Computed properties of Mn2CO (R-3m)

This crystal was modelled from V2CO (R-3m; itself made from CrN by substitution) by replacing V by Mn.

How was it computed?
LDA: plane-wave DFT (VASP), gave the structure
PET-OMat-S: machine-learned potential, relaxed for itself

Computing times, on virtual CPUs of a shared server
Method | k-points | One run
LDA (VASP) | 14×14×14 | 3.6 min on 1 CPU
PET-OMat-S | n/a | under 1 s on 1 CPU
One run is the wall time to compute the 4-atom cell from scratch, at fixed geometry with those k-points, plus any analysis of its bands, orbitals and charges, which differs between methods.

The density of states is a broadened average over interpolated bands, and can be 20% or more from the value at the Fermi level itself. The formation energy's elemental references include diamond-cubic C and antiferromagnetic fcc Mn. The Fermi velocity is from interpolated bands, which at times puts it 10 to 20% too low. Bulk Mn2CO was computed with parallel spins. At its relaxed geometry under LDA, the lower of two antiparallel starts ends about 185 meV per magnetic atom higher, and no other order was tried.

Where are the atoms?
The crystal is trigonal (R-3m). Its primitive cell in extended XYZ format, in Å:
4
Lattice="1.4259 2.4697 0 -1.4259 2.4697 0 0 -1.6465 4.7876" pbc="T T T"
C 0 0 0
O 0 1.646 2.394
Mn 0 0 3.752
Mn 0 3.293 1.036

What is known of its stability?
At 0 K, PET-OMat-S finds it unstable, with imaginary vibration in a supercell of 32 atoms (down to 148i cm⁻¹).

What does the calculation predict?
Property | Method and value
Formation energy (eV/atom) | LDA gives −0.647
Spin moment per atom (μB) | LDA gives 1.27
Volume per atom (Å³) | LDA gives 8.43, PET-OMat-S gives 10.38
Bulk modulus (GPa) | PET-OMat-S gives 112
Density of states at E_F (states/eV per atom) | LDA gives 0.52
Mean Fermi velocity (10⁵ m/s) | LDA gives 3.2

It has no band gap in LDA, and the states at the Fermi level are mainly Mn d.